Computed properties of PbAu2ZrSe4 (Imm2)

This crystal was derived from SrAu2ZrSe4 (Imm2; itself made from GdAgSe2 by substitution) by replacing Sr by Pb.

How was it computed?
PBE: plane-wave DFT (Quantum ESPRESSO), gave the structure

Computing times, on virtual CPUs of a shared server
Method | k-points | One run
PBE (Quantum ESPRESSO) | 9×9×9 | 6 min on 8 CPUs
MS2 (VASP) | 9×9×9 | not given
One run is the wall time to compute the 8-atom cell from scratch, at fixed geometry with those k-points, plus any analysis of its bands, orbitals and charges, which differs between methods.

A machine-learned potential finds that this structure, once disturbed, distorts and gains at least 169 meV per atom. The density of states is a broadened average over interpolated bands, and can be 20% or more from the value at the Fermi level itself.

Where are the atoms?
data_PbAu2ZrSe4
_symmetry_space_group_name_H-M 'Imm2'
_symmetry_Int_Tables_number 44
_cell_length_a 5.239
_cell_length_b 5.678
_cell_length_c 14.718
_cell_angle_alpha 90
_cell_angle_beta 90
_cell_angle_gamma 90
loop_
_atom_site_label
_atom_site_fract_x
_atom_site_fract_y
_atom_site_fract_z
Se1 0 0 0.0602
Se2 0 0.5 0.2552
Se3 0 0 0.4285
Se4 0.5 0 0.2551
Pb1 0 0.5 0.4643
Zr1 0 0 0.2344
Au1 0 0 0.7563
Au2 0.5 0 0.466

What does the calculation predict?
Method | Formation energy (eV/atom) | Volume per atom (Å³) | Density of states at E_F (states/eV per atom)
PBE | −0.389 | 27.36 | 0.22

It has no band gap in PBE, and the states at the Fermi level are mainly Zr d and Se p. The machine-learned potential PET-OMAD-S has no result, as it relaxes the crystal to another structure.